Relaxed structures: LuNbO4

In LuNbO4, one O atom in 16 (3-fold site) was replaced by P, S or Se. All runs used one cell of 24 atoms, in which the atoms and the lattice relaxed.

LuNbO4 (C2/c), relaxed in HSE06:
{"group": "C2/c", "cell": {"a": 6.986, "b": 10.86, "c": 5.039, "beta": 131.77}, "sites": [["Lu", "4e", 0, 0.1287, 0.75], ["Nb", "4e", 0, 0.3924, 0.25], ["O", "8f", 0.1617, 0.2898, 0.161], ["O", "8f", 0.2483, 0.4674, 0.7069]]}

P substituting for O (3-fold site) in LuNbO4 (C2/c), 1 in 16, spin-polarized, relaxed in HSE06:
24
Lattice="0.2844 -5.4975 3.6588 -0.1007 5.6611 3.8994 -7.1377 0.2515 0.018" pbc="T T T"
O -2.307 -0.365 0.808
O -6.405 -0.008 1.002
O -6.044 2.485 1.586
P -4.948 -2.435 2.545
O -4.364 0.503 2.597
O -1.227 3.442 2.584
Lu -2.503 -1.251 2.811
Nb -6.346 -0.513 2.86
O -0.938 0.548 2.979
Lu -6.182 4.307 2.965
O -0.517 -2.061 3.201
O -4.068 3.371 3.235
O -2.798 -3.129 4.31
Nb -4.375 -4.085 4.49
O -6.475 2.658 4.484
Lu -0.678 -3.919 4.583
O -5.98 0.015 4.641
Lu -4.233 1.488 4.614
O -2.617 -0.162 4.843
Nb -0.863 1.399 4.772
O -2.258 2.522 5.086
O -0.659 0.675 6.461
Nb -2.38 -0.96 6.652
O -4.285 0.458 6.807

P substituting for O (3-fold site) in LuNbO4 (C2/c), 1 in 16, spin-polarized, relaxed in PBEsol:
24
Lattice="0.2619 -5.4408 3.6337 -0.0923 5.6194 3.8976 -7.0778 0.2313 0.0307" pbc="T T T"
O -2.315 -0.338 0.822
O -6.346 -0.014 0.971
O -5.982 2.464 1.6
P -4.965 -2.446 2.513
O -4.314 0.481 2.61
O -1.191 3.374 2.603
Lu -2.525 -1.25 2.806
Nb -6.3 -0.51 2.854
O -0.944 0.556 2.951
Lu -6.121 4.269 2.968
O -0.547 -2.041 3.205
O -4.045 3.314 3.244
O -2.773 -3.067 4.287
Nb -4.342 -4.063 4.461
O -6.382 2.64 4.523
Lu -0.68 -3.867 4.552
Lu -4.202 1.465 4.611
O -5.947 0.015 4.656
O -2.585 -0.155 4.813
Nb -0.867 1.394 4.754
O -2.258 2.538 5.101
O -0.663 0.66 6.452
Nb -2.373 -0.946 6.638
O -4.232 0.445 6.75

P substituting for O (3-fold site) in LuNbO4 (C2/c), 1 in 16, spin-polarized, relaxed in r2SCAN:
24
Lattice="0.264 -5.4819 3.6588 -0.0911 5.6429 3.896 -7.1376 0.2314 0.0286" pbc="T T T"
O -2.321 -0.355 0.815
O -6.413 -0.027 0.998
O -6.046 2.463 1.596
P -4.949 -2.441 2.548
O -4.343 0.491 2.612
O -1.211 3.404 2.585
Lu -2.514 -1.249 2.817
Nb -6.349 -0.542 2.865
O -0.959 0.546 2.975
Lu -6.185 4.289 2.966
O -0.536 -2.073 3.202
O -4.081 3.331 3.234
O -2.796 -3.106 4.312
Nb -4.375 -4.085 4.5
O -6.462 2.635 4.486
Lu -0.691 -3.913 4.585
Lu -4.241 1.467 4.62
O -5.982 -0.004 4.657
O -2.631 -0.173 4.843
Nb -0.867 1.402 4.77
O -2.276 2.53 5.095
O -0.653 0.66 6.463
Nb -2.401 -0.98 6.655
O -4.294 0.437 6.801

P substituting for O (3-fold site) in LuNbO4 (C2/c), 1 in 16, spin-polarized, relaxed in r2SCAN+D3(BJ)-ATM:
24
Lattice="0.2608 -5.4633 3.6498 -0.0899 5.6272 3.8916 -7.122 0.2283 0.0302" pbc="T T T"
O -2.321 -0.349 0.814
O -6.398 -0.027 0.992
O -6.03 2.457 1.596
P -4.945 -2.436 2.541
O -4.335 0.486 2.611
O -1.205 3.384 2.587
Lu -2.513 -1.246 2.811
Nb -6.338 -0.538 2.861
O -0.961 0.544 2.966
Lu -6.171 4.278 2.965
O -0.537 -2.068 3.196
O -4.074 3.316 3.23
O -2.79 -3.089 4.305
Nb -4.366 -4.072 4.49
O -6.442 2.63 4.488
Lu -0.691 -3.897 4.574
Lu -4.232 1.463 4.614
O -5.975 -0.001 4.653
O -2.622 -0.172 4.833
Nb -0.867 1.399 4.761
O -2.272 2.529 5.09
O -0.652 0.654 6.453
Nb -2.397 -0.977 6.644
O -4.28 0.436 6.784

P substituting for O (3-fold site) in LuNbO4 (C2/c), 1 in 16, spin-polarized, relaxed in HISS:
24
Lattice="0.2803 -5.4586 3.668 -0.0811 5.6168 3.9014 -7.1006 0.2361 0.0027" pbc="T T T"
O -2.325 -0.353 0.808
O -6.354 -0.026 0.983
O -5.994 2.442 1.589
P -4.908 -2.436 2.571
O -4.355 0.465 2.603
O -1.219 3.41 2.576
Lu -2.468 -1.255 2.805
Nb -6.301 -0.499 2.848
Lu -6.149 4.261 2.949
O -0.922 0.531 2.974
O -0.484 -2.06 3.193
O -4.032 3.334 3.23
O -2.776 -3.106 4.317
Nb -4.335 -4.074 4.486
O -6.445 2.62 4.46
Lu -0.668 -3.886 4.594
O -5.971 0.015 4.637
Lu -4.204 1.482 4.603
O -2.579 -0.165 4.839
Nb -0.844 1.37 4.781
O -2.226 2.502 5.089
O -0.66 0.657 6.479
Nb -2.364 -0.945 6.658
O -4.232 0.445 6.791

S substituting for O (3-fold site) in LuNbO4 (C2/c), 1 in 16, relaxed in HSE06:
24
Lattice="0.2453 -5.4884 3.6762 -0.0034 5.6371 3.8959 -7.1208 0.1604 -0.0338" pbc="T T T"
O -2.335 -0.394 0.787
O -6.378 -0.131 0.999
S -4.77 -2.41 2.547
O -4.301 0.49 2.564
O -1.199 3.412 2.551
Lu -2.472 -1.276 2.837
Nb -6.312 -0.683 2.82
Lu -6.173 4.261 2.92
O -0.89 0.475 2.977
O -0.472 -2.133 3.179
O -4.056 3.337 3.219
O -6.478 2.521 4.314
O -2.727 -3.168 4.366
Nb -4.307 -4.113 4.519
Lu -0.665 -3.98 4.606
O -5.932 -0.098 4.58
Lu -4.263 1.468 4.597
O -2.598 -0.191 4.85
Nb -0.822 1.354 4.77
O -5.734 -3.07 5.138
O -2.224 2.472 5.079
O -0.545 0.626 6.466
Nb -2.392 -1.001 6.65
O -4.257 0.453 6.801

S substituting for O (3-fold site) in LuNbO4 (C2/c), 1 in 16, relaxed in PBEsol:
24
Lattice="0.2318 -5.4319 3.678 0.0086 5.5789 3.8967 -7.0493 0.1439 -0.0343" pbc="T T T"
O -2.364 -0.35 0.805
O -6.298 -0.14 0.963
O -1.164 3.345 2.547
S -4.744 -2.426 2.561
O -4.263 0.45 2.593
Lu -2.46 -1.276 2.833
Nb -6.242 -0.667 2.814
Lu -6.1 4.201 2.911
O -0.89 0.478 2.954
O -0.474 -2.127 3.187
O -4.016 3.271 3.228
O -6.387 2.485 4.315
O -2.693 -3.104 4.367
Nb -4.249 -4.107 4.512
Lu -0.654 -3.925 4.608
O -5.892 -0.102 4.605
Lu -4.222 1.445 4.598
O -2.556 -0.19 4.83
Nb -0.814 1.329 4.776
O -2.206 2.482 5.099
O -5.67 -3.048 5.157
O -0.554 0.594 6.49
Nb -2.371 -0.985 6.653
O -4.193 0.425 6.756

S substituting for O (3-fold site) in LuNbO4 (C2/c), 1 in 16, relaxed in r2SCAN:
24
Lattice="0.2286 -5.474 3.6779 0.0014 5.6165 3.8887 -7.1268 0.1458 -0.0222" pbc="T T T"
O -2.347 -0.384 0.794
O -6.392 -0.145 1
S -4.778 -2.414 2.548
O -1.183 3.375 2.545
O -4.286 0.479 2.58
Lu -2.484 -1.275 2.839
Nb -6.326 -0.709 2.827
Lu -6.179 4.241 2.921
O -0.911 0.474 2.973
O -0.494 -2.148 3.176
O -4.074 3.298 3.217
O -6.473 2.504 4.317
O -2.729 -3.145 4.369
Nb -4.313 -4.11 4.532
Lu -0.678 -3.971 4.612
O -5.94 -0.113 4.596
Lu -4.272 1.445 4.602
O -2.616 -0.202 4.848
Nb -0.825 1.357 4.769
O -5.76 -3.068 5.15
O -2.244 2.479 5.081
O -0.542 0.61 6.468
Nb -2.412 -1.024 6.65
O -4.274 0.431 6.796

S substituting for O (3-fold site) in LuNbO4 (C2/c), 1 in 16, relaxed in r2SCAN+D3(BJ)-ATM:
24
Lattice="0.2275 -5.4559 3.674 0.003 5.5996 3.887 -7.1046 0.144 -0.0233" pbc="T T T"
O -2.351 -0.373 0.796
O -6.369 -0.146 0.992
S -4.767 -2.414 2.549
O -1.176 3.36 2.545
O -4.277 0.47 2.582
Lu -2.48 -1.271 2.836
Nb -6.305 -0.702 2.822
Lu -6.158 4.228 2.917
O -0.908 0.475 2.967
O -0.492 -2.143 3.171
O -4.06 3.283 3.214
O -6.447 2.496 4.315
O -2.719 -3.127 4.368
Nb -4.295 -4.102 4.526
Lu -0.673 -3.955 4.606
O -5.927 -0.112 4.595
Lu -4.259 1.442 4.597
O -2.602 -0.2 4.841
Nb -0.822 1.352 4.766
O -5.738 -3.06 5.148
O -2.236 2.479 5.078
O -0.543 0.605 6.466
Nb -2.403 -1.017 6.646
O -4.254 0.428 6.782

S substituting for O (3-fold site) in LuNbO4 (C2/c), 1 in 16, relaxed in HISS:
24
Lattice="0.2528 -5.4546 3.6746 -0.0016 5.5996 3.89 -7.0877 0.164 -0.0437" pbc="T T T"
O -2.345 -0.379 0.791
O -6.332 -0.126 0.98
O -1.194 3.386 2.549
S -4.749 -2.407 2.551
O -4.303 0.479 2.56
Lu -2.455 -1.28 2.826
Nb -6.274 -0.662 2.804
Lu -6.139 4.229 2.902
O -0.869 0.473 2.967
O -0.458 -2.119 3.171
O -4.026 3.314 3.21
O -6.442 2.507 4.303
O -2.71 -3.143 4.364
Nb -4.275 -4.093 4.505
Lu -0.654 -3.943 4.605
O -5.921 -0.088 4.57
Lu -4.238 1.466 4.582
O -2.562 -0.188 4.833
Nb -0.811 1.338 4.765
O -5.69 -3.049 5.134
O -2.203 2.461 5.072
O -0.563 0.615 6.464
Nb -2.368 -0.982 6.642
O -4.204 0.445 6.775

Se substituting for O (3-fold site) in LuNbO4 (C2/c), 1 in 16, relaxed in HSE06:
24
Lattice="0.3661 -5.5318 3.6814 -0.0973 5.6733 3.8964 -7.2196 0.2988 -0.0564" pbc="T T T"
O -2.317 -0.4 0.818
O -6.465 0.022 0.946
Se -4.828 -2.336 2.495
O -4.461 0.606 2.543
O -1.264 3.499 2.544
Lu -2.388 -1.312 2.849
Nb -6.4 -0.453 2.805
Lu -6.258 4.353 2.892
O -0.882 0.481 2.969
O -0.405 -2.113 3.204
O -4.125 3.418 3.206
O -6.658 2.683 4.276
O -2.681 -3.194 4.358
Nb -4.322 -4.049 4.486
Lu -0.593 -3.985 4.604
O -6.011 0.049 4.597
Lu -4.26 1.494 4.574
O -2.603 -0.163 4.828
Nb -0.879 1.382 4.777
O -5.749 -2.98 5.146
O -2.276 2.516 5.069
O -0.629 0.696 6.481
Nb -2.333 -0.964 6.666
O -4.257 0.503 6.805

Se substituting for O (3-fold site) in LuNbO4 (C2/c), 1 in 16, relaxed in PBEsol:
24
Lattice="0.321 -5.4594 3.6756 -0.0638 5.6189 3.9178 -7.1229 0.2484 -0.0471" pbc="T T T"
O -2.326 -0.364 0.827
O -6.364 -0.024 0.926
Se -4.825 -2.379 2.515
O -4.357 0.524 2.581
O -1.208 3.429 2.556
Lu -2.42 -1.277 2.849
Nb -6.334 -0.463 2.816
O -0.899 0.503 2.95
Lu -6.16 4.282 2.913
O -0.446 -2.082 3.218
O -4.067 3.334 3.237
O -6.513 2.599 4.29
O -2.657 -3.122 4.366
Nb -4.263 -4.056 4.491
Lu -0.599 -3.915 4.595
O -5.945 0.01 4.631
Lu -4.219 1.468 4.584
O -2.561 -0.154 4.826
Nb -0.866 1.369 4.793
O -2.247 2.533 5.108
O -5.679 -2.982 5.183
O -0.606 0.678 6.511
Nb -2.329 -0.944 6.685
O -4.174 0.47 6.783

Se substituting for O (3-fold site) in LuNbO4 (C2/c), 1 in 16, relaxed in r2SCAN:
24
Lattice="0.3276 -5.508 3.6844 -0.0747 5.6526 3.9038 -7.1973 0.2588 -0.0412" pbc="T T T"
O -2.326 -0.389 0.821
O -6.452 -0.018 0.953
Se -4.84 -2.367 2.509
O -1.233 3.457 2.544
O -4.403 0.559 2.569
Nb -6.4 -0.498 2.821
Lu -2.424 -1.29 2.854
Lu -6.238 4.321 2.909
O -0.908 0.491 2.967
O -0.448 -2.112 3.211
O -4.118 3.362 3.218
O -6.61 2.637 4.288
O -2.687 -3.167 4.369
Nb -4.315 -4.065 4.512
Lu -0.614 -3.965 4.61
O -5.998 0.013 4.622
Lu -4.258 1.465 4.587
O -2.613 -0.172 4.838
Nb -0.872 1.384 4.787
O -2.279 2.523 5.088
O -5.756 -3.001 5.176
O -0.606 0.681 6.497
Nb -2.36 -0.983 6.68
O -4.25 0.468 6.815

Se substituting for O (3-fold site) in LuNbO4 (C2/c), 1 in 16, relaxed in r2SCAN+D3(BJ)-ATM:
24
Lattice="0.3127 -5.4844 3.6809 -0.0624 5.6335 3.9069 -7.1652 0.2414 -0.0394" pbc="T T T"
O -2.326 -0.379 0.818
O -6.42 -0.035 0.952
Se -4.838 -2.383 2.516
O -1.218 3.436 2.546
O -4.367 0.53 2.575
Lu -2.437 -1.276 2.85
Nb -6.379 -0.507 2.822
Lu -6.208 4.298 2.913
O -0.911 0.497 2.962
O -0.461 -2.1 3.21
O -4.094 3.336 3.222
O -6.566 2.609 4.289
O -2.683 -3.146 4.371
Nb -4.294 -4.067 4.513
Lu -0.616 -3.943 4.606
O -5.976 0 4.622
Lu -4.242 1.457 4.584
O -2.597 -0.171 4.838
Nb -0.864 1.379 4.789
O -2.265 2.522 5.094
O -5.729 -3.005 5.184
O -0.594 0.673 6.498
Nb -2.358 -0.979 6.68
O -4.224 0.457 6.81

Se substituting for O (3-fold site) in LuNbO4 (C2/c), 1 in 16, relaxed in HISS:
24
Lattice="0.3534 -5.4961 3.6796 -0.0817 5.6371 3.8938 -7.1786 0.2804 -0.0602" pbc="T T T"
O -2.321 -0.391 0.817
O -6.413 0.002 0.94
Se -4.814 -2.352 2.503
O -4.432 0.574 2.543
O -1.251 3.469 2.542
Lu -2.393 -1.304 2.838
Nb -6.367 -0.464 2.798
Lu -6.22 4.315 2.885
O -0.87 0.483 2.962
O -0.411 -2.096 3.2
O -4.089 3.381 3.204
O -6.606 2.647 4.268
O -2.677 -3.171 4.359
Nb -4.295 -4.045 4.483
Lu -0.596 -3.948 4.604
O -5.991 0.039 4.587
Lu -4.233 1.484 4.559
O -2.571 -0.163 4.819
Nb -0.86 1.366 4.775
O -5.709 -2.98 5.149
O -2.25 2.499 5.066
O -0.63 0.683 6.48
Nb -2.326 -0.953 6.663
O -4.205 0.483 6.79
